Relaxed structures: Ca4As2O

In Ca4As2O, every As atom was replaced by P, Sb or Bi. Each began in the structure of Ca4As2O, and the atoms and the lattice relaxed within its symmetry.

Ca4As2O (I4/mmm), relaxed in PBE (VASP):
{"group": "I4/mmm", "cell": {"a": 4.566, "c": 15.494}, "sites": [["As", "4e", 0, 0, 0.1372], ["Ca", "4c", 0, 0.5, 0], ["Ca", "4e", 0, 0, 0.3282], ["O", "2b", 0, 0, 0.5]]}

Ca4As2O (I4/mmm), relaxed in PBEsol+D4+SOC (our DFT code):
{"group": "I4/mmm", "cell": {"a": 4.479, "c": 15.191}, "sites": [["As", "4e", 0, 0, 0.1372], ["Ca", "4c", 0, 0.5, 0], ["Ca", "4e", 0, 0, 0.3288], ["O", "2b", 0, 0, 0.5]]}

Ca4P2O (I4/mmm), relaxed in PBE (VASP):
{"group": "I4/mmm", "cell": {"a": 4.512, "c": 15.097}, "sites": [["Ca", "4c", 0, 0.5, 0], ["Ca", "4e", 0, 0, 0.326], ["O", "2b", 0, 0, 0.5], ["P", "4e", 0, 0, 0.1362]]}

Ca4P2O (I4/mmm), relaxed in PBEsol+D4+SOC (our DFT code):
{"group": "I4/mmm", "cell": {"a": 4.431, "c": 14.84}, "sites": [["Ca", "4c", 0, 0.5, 0], ["Ca", "4e", 0, 0, 0.3268], ["O", "2b", 0, 0, 0.5], ["P", "4e", 0, 0, 0.1361]]}

Ca4Sb2O (I4/mmm), relaxed in PBE (VASP):
{"group": "I4/mmm", "cell": {"a": 4.711, "c": 16.38}, "sites": [["Ca", "4c", 0, 0.5, 0], ["Ca", "4e", 0, 0, 0.3346], ["O", "2b", 0, 0, 0.5], ["Sb", "4e", 0, 0, 0.1395]]}

Ca4Sb2O (I4/mmm), relaxed in PBEsol+D4+SOC (our DFT code):
{"group": "I4/mmm", "cell": {"a": 4.617, "c": 16.027}, "sites": [["Ca", "4c", 0, 0.5, 0], ["Ca", "4e", 0, 0, 0.335], ["O", "2b", 0, 0, 0.5], ["Sb", "4e", 0, 0, 0.1397]]}

Ca4Bi2O (I4/mmm), relaxed in PBE (VASP):
{"group": "I4/mmm", "cell": {"a": 4.766, "c": 16.627}, "sites": [["Bi", "4e", 0, 0, 0.141], ["Ca", "4c", 0, 0.5, 0], ["Ca", "4e", 0, 0, 0.337], ["O", "2b", 0, 0, 0.5]]}

Ca4Bi2O (I4/mmm), relaxed in PBEsol+D4+SOC (our DFT code):
{"group": "I4/mmm", "cell": {"a": 4.667, "c": 16.253}, "sites": [["Bi", "4e", 0, 0, 0.1411], ["Ca", "4c", 0, 0.5, 0], ["Ca", "4e", 0, 0, 0.3369], ["O", "2b", 0, 0, 0.5]]}

Ca4Sb2O (I4/mmm), held on the lattice of Ca4As2O, relaxed in PBE (VASP):
{"group": "I4/mmm", "cell": {"a": 4.566, "c": 15.494}, "sites": [["Ca", "4c", 0, 0.5, 0], ["Ca", "4e", 0, 0, 0.3354], ["O", "2b", 0, 0, 0.5], ["Sb", "4e", 0, 0, 0.1411]]}

Ca4Sb2O (I4/mmm), held on the lattice of Ca4As2O, relaxed in PBEsol+D4+SOC (our DFT code):
{"group": "I4/mmm", "cell": {"a": 4.479, "c": 15.192}, "sites": [["Ca", "4c", 0, 0.5, 0], ["Ca", "4e", 0, 0, 0.3358], ["O", "2b", 0, 0, 0.5], ["Sb", "4e", 0, 0, 0.1413]]}
